MgIr2O4 (Fd-3m)

MgIr2O4 was built from MgRh2O4 (Fd-3m) by replacing Rh by Ir.

How was it computed?
VASP relaxed the cell in PBEsol, with PBE PAW potentials (O, Mg, Ir), a 520 eV cutoff, Gaussian smearing of 0.1 eV. That geometry also served for the hybrid HSE06@PBE (GPAW). A copy was also relaxed with the machine-learned potential MACE-MPA-0.

Computing times, on virtual CPUs of a shared server
Method | k-points | One run
PBEsol (VASP) | 7×7×7 | not given
r2SCAN (VASP) | 7×7×7 | not given
HSE06@PBE (GPAW) | 4×4×4 | 7.7 min on 8 CPUs
MACE-MPA-0 | n/a | under 1 s on 1 CPU
One run is the wall time to compute the 14-atom cell from scratch, at fixed geometry with those k-points, plus any analysis of its bands, orbitals and charges, which differs between methods.

Spin-orbit coupling is left out of the properties listed below, though the crystal holds Ir.

Where are the atoms?
The crystal is cubic (Fd-3m). Its primitive cell in extended XYZ format, in Å:
14
Lattice="0 4.3295 4.3295 4.3295 0 4.3295 4.3295 4.3295 0" pbc="T T T"
O 5.315 7.673 5.315
O 5.509 5.509 3.15
O 3.15 3.15 3.15
O 3.15 5.509 5.509
O 7.673 7.673 7.673
O 7.673 5.315 5.315
O 5.509 3.15 5.509
O 5.315 5.315 7.673
Mg 6.494 6.494 6.494
Mg 4.329 4.329 4.329
Ir 3.247 3.247 1.082
Ir 3.247 1.082 3.247
Ir 1.082 3.247 3.247
Ir 1.082 1.082 1.082

Mg has 4 O at 2.04 Å; Ir has 6 O at 2.07 Å.

What does the calculation predict?
Band gap (eV): PBEsol gives 1.03, HSE06@PBE gives 2.73
Formation energy (eV/atom): PBEsol gives −1.061
Volume per atom (Å³): PBEsol gives 11.59, MACE-MPA-0 gives 11.74
Bulk modulus (GPa): PBEsol gives 180, MACE-MPA-0 gives 137
Shear modulus (GPa): PBEsol gives 39, MACE-MPA-0 gives 5
Highest TO phonon at Γ (cm⁻¹): MACE-MPA-0 gives 508

In PBEsol the gap is direct; the valence edge is mainly Ir d and O p.

What is known of its stability?
At 0 K, local-orbital PBE in the program SIESTA finds no imaginary vibration at the zone centre.